Orthorhombic YNaSTe from first principles

This crystal was modelled from YAgSSe (P21) by relaxing it anew from a structure of space group Cmm2, then replacing Ag by Na, then replacing Se by Te.

Our DFT code relaxed the cell in r2SCAN, with our DFT code's soft PAW datasets, plane waves to 500 eV, Gaussian smearing of 0.02 eV. A copy was also relaxed with the hybrid HSE06 (VASP) and PBEsol (our DFT code).

Computing times, on virtual CPUs of a shared Intel Xeon server
Method | k-points | One run
r2SCAN (our DFT code) | 4×4×7 | 60 s on 1 CPU
PBEsol (our DFT code) | 4×4×7 | 42 s on 1 CPU
r2SCAN-L (VASP) | 4×4×7 | not given
r2SCAN+D3(BJ) (our DFT code) | 4×4×7 | 53 s on 1 CPU
DD-r2SCANH (VASP) | 2×2×4 | not given
HSE06 (VASP) | 3×3×4 | not given
One run is the wall time to compute the 8-atom cell from scratch, at fixed geometry with those k-points, plus any analysis of its bands, orbitals and charges, which differs between methods. One run of DD-r2SCANH (VASP) leaves out the run for its permittivity. Semilocal runs correct the energies, forces and stresses of HSE06 (VASP) for a coarse k-mesh, and a single run's time leaves them out.

Spin-orbit coupling is left out of the properties listed below, though the crystal holds Te. The formation energy's elemental references include the S8 molecule. The HSE06 k-mesh is coarse, which can put its gap about 0.05 eV off.

Band gap (eV): r2SCAN gives 1.51, HSE06 gives 1.89, PBEsol gives 1.00
Formation energy (eV/atom): r2SCAN gives −1.795, HSE06 gives −1.707, PBEsol gives −1.524
Volume per atom (Å³): r2SCAN gives 26.48, HSE06 gives 26.32, PBEsol gives 25.68
Mean static permittivity: r2SCAN gives 17.3
Bulk modulus (GPa): PBEsol gives 53
Harmonic-mean electron mass (m_e): r2SCAN gives 0.382, HSE06 gives 0.366, PBEsol gives 0.322

In r2SCAN the gap is direct; the valence edge is mainly Te p; the conduction edge is mainly Y d.

At 0 K, r2SCAN finds no imaginary vibration at the zone centre.

data_YNaSTe
_symmetry_space_group_name_H-M 'Cmmm'
_symmetry_Int_Tables_number 65
_cell_length_a 9.173
_cell_length_b 10.989
_cell_length_c 4.203
_cell_angle_alpha 90
_cell_angle_beta 90
_cell_angle_gamma 90
loop_
_atom_site_label
_atom_site_fract_x
_atom_site_fract_y
_atom_site_fract_z
S1 0.3038 0 0.5
Te1 0 0.2062 0
Y1 0 0 0.5
Y2 0 0.5 0
Na1 0.25 0.25 0.5